Relaxed structures: BAs

In a sheet of BAs, one B atom in 16 was replaced by Al, Si or Ge. All runs used one cell of 32 atoms, in which the atoms and the in-plane lattice relaxed.

Al substituting for B in a sheet of BAs, 1 in 16, relaxed in PBE (GPAW):
32
Lattice="13.5377 -0.0209 0 -6.7869 11.7553 0 0 0 13" pbc="T T F"
As 11.689 1.173 5.462
As 6.861 9.536 5.462
As 3.395 9.797 6.029
B 10.151 0.03 6.073
B 5.101 8.776 6.073
Al 0.04 0.023 6.258
B 11.795 2.936 6.397
B 8.44 8.747 6.397
B 1.71 8.824 6.391
As 8.464 0.956 6.465
B 3.369 5.868 6.517
As 1.684 6.86 6.518
As 5.06 6.852 6.465
As -0.004 9.783 6.518
B -0.02 11.739 6.517
B 8.45 2.92 6.56
As 6.753 3.898 6.633
B -0.008 5.864 6.589
B 6.754 5.858 6.56
As -1.706 6.852 6.565
B -1.712 8.816 6.589
As 5.072 0.956 6.654
B 5.059 2.921 6.663
As -0.018 3.894 6.66
As 3.364 3.914 6.654
B -3.393 5.878 6.745
As -3.424 9.793 6.66
B 3.367 0.01 6.811
B 1.692 2.911 6.811
As 10.14 3.899 6.777
As 8.447 6.832 6.777
As 1.776 1.025 7.509

Si substituting for B in a sheet of BAs, 1 in 16, spin-polarized, relaxed in PBE (GPAW):
32
Lattice="13.6027 0 0 -6.8014 11.7803 0 0 0 13" pbc="T T F"
Si 13.589 0.005 5.846
B 6.788 0 6.436
B -0.013 5.887 6.402
B 3.383 5.897 6.436
B 10.192 5.897 6.436
As -1.713 6.877 6.361
As 1.686 6.877 6.361
B -1.721 8.844 6.402
B 1.694 8.844 6.402
As -0.013 9.821 6.361
As 5.098 0.985 6.474
As 8.478 0.985 6.474
B 5.089 2.951 6.498
B 8.487 2.951 6.498
As -0.014 3.923 6.516
As 3.391 3.942 6.474
As 6.788 3.932 6.457
As 10.185 3.942 6.474
B 6.788 5.893 6.498
As 5.081 6.869 6.474
As 8.495 6.869 6.474
As -3.422 9.826 6.516
As 3.395 9.826 6.516
B 3.405 0.024 6.582
B 10.171 0.024 6.582
B 1.712 2.956 6.582
B 11.863 2.956 6.582
B 5.095 8.815 6.582
B 8.48 8.815 6.582
As 1.746 1.02 7.024
As 11.83 1.02 7.024
As 6.788 9.754 7.024

Ge substituting for B in a sheet of BAs, 1 in 16, spin-polarized, relaxed in PBE (GPAW):
32
Lattice="13.6151 0 0 -6.8075 11.791 0 0 0 13" pbc="T T F"
As 1.721 0.995 6.261
As 11.882 0.995 6.261
As 6.802 9.795 6.261
As 5.114 0.98 6.393
As 8.489 0.98 6.393
B 5.102 2.947 6.396
B 8.501 2.947 6.396
As 3.404 3.941 6.393
As 6.802 3.928 6.381
As 10.199 3.941 6.393
B 6.802 5.891 6.396
As 5.092 6.864 6.393
As 8.511 6.864 6.393
B 3.419 0.02 6.49
B 10.184 0.02 6.49
B 1.725 2.953 6.49
B 11.878 2.953 6.49
B 3.396 5.894 6.472
B 10.207 5.894 6.472
B 5.108 8.812 6.49
B 8.495 8.812 6.49
B -0.006 11.787 6.472
As -0.006 3.921 6.552
B -0.006 5.886 6.576
As -1.71 6.875 6.592
As 1.698 6.875 6.592
B -1.714 8.845 6.576
B 1.702 8.845 6.576
As -3.416 9.827 6.552
As -0.006 9.826 6.592
As 3.404 9.827 6.552
Ge 6.802 11.789 7.692
